CsCoZrF7 (Cmcm)

The starting structure is that of RbCdZrF7 (Cmcm), with Cd replaced by Co, and Rb replaced by Cs.

Method
VASP relaxed the atoms and the lattice in PBE+U, with PBE PAW potentials (F, Co, Zr_sv, Cs_sv), a 520 eV cutoff, Gaussian smearing of 0.05 eV, U = 3.32 eV on Co d and 4×4×3 k-points along the computed cell's own vectors. r2SCAN was run once at that geometry, with no U, from the same starting spins. The spins are collinear and spin–orbit coupling is left out, so no moment has an orbital part. An atom's moment is the part within a sphere round it, so the atoms' moments needn't add up to the cell's. In a test, such moments on V to Ni lay typically 0.2 to 0.4 μB from measured ordered moments. In a test, a search of spin orders like the one below ended with antiparallel spins for three in four known antiferromagnets, and with parallel ones for seven in eight ferromagnets.

Computing times, on virtual CPUs of a shared Intel Xeon server
Method | k-points | Work | Runs | Total CPU time
PBE+U (VASP) | 4×4×3 | 1 cell of 20 atoms, relaxed | 5 | 1.8 h
r2SCAN (VASP) | 4×4×3 | 1 cell of 20 atoms, fixed geometry | 1 | 90 min
A total includes any relaxation, mostly from another method's geometry, and further runs for band edges, spin states, other properties or references, whose cells and meshes can differ.

A machine-learned potential finds that the relaxed structure, once disturbed, distorts and gains about 13 meV per atom or more. The PBE+U formation energy is against the pure elements, each relaxed by the same method but with no U on Co. It includes the fitted corrections of Wang et al. (2021) that the Materials Project uses: −0.462 eV for each F and −1.638 eV for each Co. In a test on known compounds, such values lay typically 0.05 eV per atom from measured enthalpies, and over 0.18 in one case of ten. It doesn't show whether the crystal is stable against other compounds.

Structure
The crystal is orthorhombic (Cmcm). Its 20-atom cell in JSON:
{"lattice_angstrom": [[3.2879, -5.6607, 0.0], [3.2879, 5.6607, 0.0], [0.0, 0.0, 8.4192]], "species": ["F", "F", "F", "F", "F", "F", "F", "F", "F", "F", "F", "F", "F", "F", "Co", "Co", "Zr", "Zr", "Cs", "Cs"], "fractional": [[0.8068, 0.1932, 0.007], [0.1611, 0.4538, 0.25], [0.5462, 0.8389, 0.25], [0.5335, 0.8472, 0.75], [0.1528, 0.4665, 0.75], [0.8068, 0.1932, 0.493], [0.4538, 0.1611, 0.75], [0.8472, 0.5335, 0.25], [0.4665, 0.1528, 0.25], [0.9959, 0.0041, 0.25], [0.1932, 0.8068, 0.507], [0.1932, 0.8068, 0.993], [0.0041, 0.9959, 0.75], [0.8389, 0.5462, 0.75], [0.8104, 0.1896, 0.75], [0.1896, 0.8104, 0.25], [0.8117, 0.1883, 0.25], [0.1883, 0.8117, 0.75], [0.5, 0.5, 0.5], [0.5, 0.5, 0.0]]}

Spin moments in μB, in the same order of atoms:
PBE+U: 0.01 0.02 0.02 0.03 0.03 0.01 0.02 0.03 0.03 0.02 0.01 0.01 0.02 0.02 2.80 2.80 0.01 0.01 0.00 0.00
r2SCAN: 0.02 0.02 0.02 0.04 0.04 0.02 0.02 0.04 0.04 0.03 0.02 0.02 0.03 0.02 2.78 2.78 0.01 0.01 0.00 0.00

Results
Property | Method and value
Net spin moment of the 20-atom cell | PBE+U gives 6.00 μB, r2SCAN gives 6.00 μB
Formation energy | PBE+U gives −3.390 eV/atom
Volume | PBE+U gives 15.67 Å³ per atom

In PBE+U the state given has parallel spins, and a gap at the computed k-points. Its spins started with sizes of 4 μB on Co. The crystal was first relaxed from a start with parallel spins, and one other pattern of signs was then tried at that geometry. The first state is the one given. The other had antiparallel spins that cancel, and lay within 1 meV per atom of Co of it, above or below. So small a difference leaves the true order open. The relaxation kept the symmetry of the atoms and their starting spins. Any distortions of under 0.02 Å were then averaged out.